Sr2CoPd3Zn4 (P-4m2)

Sr2CoPd3Zn4 was modelled from Sr2PtPd3Ga4 (P-4m2) by replacing Pt by Co, then replacing Ga by Zn.

The geometry is from PBEsol (VASP, 500 eV cutoff) under symmetry constraints. Single-point runs followed with MS-PBEl (VASP). Values from the machine-learned potential PET-OMat-S follow a separate relaxation.

Computing times, on virtual CPUs of a shared Intel Xeon server
Method | k-points | One run
PBEsol (VASP) | 7×7×3 | 3.4 min on 6 CPUs
MS-PBEl (VASP) | 7×7×3 | 18 min on 6 CPUs
PET-OMat-S | n/a | under 1 s on 1 CPU
One run is the wall time to compute the 10-atom cell from scratch, at fixed geometry with those k-points, plus any analysis of its bands, orbitals and charges, which differs between methods.

MS-PBEl is a meta-GGA “made simple”, meant for molecules on metals. The density of states is a broadened average over interpolated bands, and can be 20% or more from the value at the Fermi level itself. The spins were started parallel, and another order may lie lower.

Tetragonal, P-4m2 (No. 115), with a = 4.261 Å, c = 10.319 Å
Zn 1c (1/2, 1/2, 1/2), 1d (0, 0, 1/2), 2g (1/2, 0, 0.1199)
Sr 2g (0, 1/2, 0.2386)
Pd 1a (0, 0, 0), 2g (1/2, 0, 0.3667)
Co 1b (1/2, 1/2, 0)

At 0 K, PET-OMat-S finds it unstable, with imaginary vibration in a supercell of 40 atoms (down to 35i cm⁻¹).

Property | PBEsol | PET-OMat-S | MS-PBEl
Formation energy (eV/atom) | −0.337 | −0.386 | n/a
Spin moment per atom (μB) | 0.03 | n/a | 0.16
Volume per atom (Å³) | 18.74 | 19.81 | n/a
Bulk modulus (GPa) | n/a | 70 | n/a
Density of states at E_F (states/eV per atom) | 0.54 | n/a | 0.46

It has no band gap in PBEsol. r2SCAN in the program GPAW has no result, as it relaxes the crystal to another structure.